Relaxed structures: Hf3ZrO8

One point defect at a time was put into Hf3ZrO8: O vacancy (site 1 of 6); Zr-on-Hf antisite (site 1 of 2). The perfect cell has 48 atoms. Its lattice was held, and the atoms relaxed.

A neutral O vacancy (site 1 of 6) in Hf3ZrO8 (Pmm2), 48-atom cell, relaxed in PBEsol:
{"group": "Fmm2", "cell": {"a": 14.285, "b": 14.287, "c": 10.337}, "sites": [["Hf", "8d", 0.123, 0, 0.0024], ["Hf", "8d", 0.1293, 0, 0.4958], ["Hf", "16e", 0.1243, 0.2497, 0.0007], ["Hf", "16e", 0.2476, 0.1248, 0.7503], ["O", "4a", 0, 0, 0.1497], ["O", "4a", 0, 0, 0.4112], ["O", "4a", 0, 0, 0.8928], ["O", "8b", 0.25, 0.25, 0.1502], ["O", "8b", 0.25, 0.25, 0.401], ["O", "8c", 0, 0.2393, 0.4046], ["O", "8c", 0, 0.2489, 0.1518], ["O", "8d", 0.2442, 0, 0.8968], ["O", "8d", 0.2498, 0, 0.6471], ["O", "16e", 0.1204, 0.1228, 0.6], ["O", "16e", 0.1229, 0.1297, 0.8506], ["O", "16e", 0.1256, 0.1249, 0.0998], ["O", "16e", 0.1284, 0.1208, 0.3492], ["Zr", "8c", 0, 0.1192, 0.7445], ["Zr", "8c", 0, 0.1264, 0.2532]]}

A neutral Zr-on-Hf antisite (site 1 of 2) in Hf3ZrO8 (Pmm2), 48-atom cell, relaxed in PBEsol:
48
Lattice="5.1687 0 7.1423 5.1687 0 -7.1423 5.1687 7.1434 0" pbc="T T T"
Hf 5.167 0 -5.352
O 6.713 1.791 -5.351
O 9.304 5.359 -5.343
O 3.62 0 -3.566
O 6.205 0 -3.573
Hf 7.755 1.786 -3.572
O 6.205 3.568 -3.57
O 8.789 3.57 -3.576
Hf 7.759 5.356 -3.572
Hf 5.169 0 -1.789
O 4.136 1.788 -1.796
O 6.713 1.78 -1.792
O 9.298 1.793 -1.796
Hf 5.171 3.571 -1.789
Hf 10.339 3.573 -1.789
O 6.716 5.352 -1.792
O 9.304 5.355 -1.796
O 11.882 5.363 -1.792
O 1.036 0 0.007
O 3.629 0 -0.006
O 6.199 0 0.003
O 8.795 0 0.006
Zr 2.582 1.787 0
Zr 7.748 1.786 0.001
O 3.629 3.573 0.005
O 6.2 3.569 -0.001
O 8.797 3.571 0.005
O 11.368 3.574 -0.001
Zr 7.751 5.356 0
Zr 12.916 5.357 0.001
Hf 5.166 0 1.788
O 4.135 1.784 1.794
O 6.713 1.792 1.793
O 9.304 1.784 1.799
Hf 5.169 3.572 1.789
Hf 10.337 3.572 1.789
O 6.713 5.353 1.791
O 9.304 5.359 1.794
O 11.882 5.352 1.793
O 3.617 0 3.565
O 6.211 0 3.564
Hf 7.759 1.787 3.571
O 6.205 3.575 3.573
O 8.789 3.573 3.566
Hf 7.755 5.357 3.57
O 9.298 5.351 5.346
Zr 5.169 0 5.353
O 6.716 1.792 5.35
